NaTlF4 (R-3m)

NaTlF4 was derived from NaInF4 (R-3m; itself made from CaF2 by substitution) by replacing In by Tl.

Structure relaxed by LDA in the program GPAW. Also run on that structure: G0W0@PBE (VASP) and r2SCAN (GPAW). Relaxed separately: the machine-learned potential PET-MAD-S 1.6.

Computing times, on virtual CPUs of a shared server
Method | k-points | One run
LDA (GPAW) | 7×7×7 | 86 s on 2 CPUs
r2SCAN (GPAW) | 7×7×7 | 3.8 min on 2 CPUs
HSE06@PBE (GPAW) | 4×4×4 | 2.5 min on 2 CPUs
G0W0@PBE (VASP) | 3×3×3 | not given
PET-MAD-S 1.6 | n/a | under 1 s on 1 CPU
One run is the wall time to compute the 6-atom cell from scratch, at fixed geometry with those k-points, plus any analysis of its bands, orbitals and charges, which differs between methods.

The G0W0@PBE k-mesh misses a band edge, which was reached by a step of 0.26 eV along the LDA bands. Spin-orbit coupling is left out of the properties listed below, though the crystal holds Tl.

{"space_group": "R-3m (No. 166, hexagonal axes)", "abc_angstrom": [3.88, 3.88, 17.587], "angles": [90, 90, 120], "sites": [["F", "6c", 0, 0, 0.1326], ["F", "6c", 0, 0, 0.3824], ["Na", "3a", 0, 0, 0], ["Tl", "3b", 0, 0, 0.5]]}

Na has 8 F at 2.33 to 2.40 Å; Tl has 8 F at 2.07 to 2.32 Å.

Band gap (eV): LDA gives 2.75, G0W0@PBE gives 5.31, r2SCAN gives 3.44
Formation energy (eV/atom): LDA gives −2.356, PET-MAD-S 1.6 gives −2.404
Volume per atom (Å³): LDA gives 12.74, PET-MAD-S 1.6 gives 13.43
Bulk modulus (GPa): LDA gives 73, PET-MAD-S 1.6 gives 65
Harmonic-mean electron mass (m_e): LDA gives 0.551
Shear modulus (GPa): LDA gives 28, PET-MAD-S 1.6 gives 24

In LDA the gap is indirect; the valence edge is mainly F p; the conduction edge is mainly Tl s and F p. Local-orbital PBE in the program SIESTA disagrees on the volume per atom, giving 14.49 Å³.

At 0 K, LDA finds no imaginary vibration at the zone centre.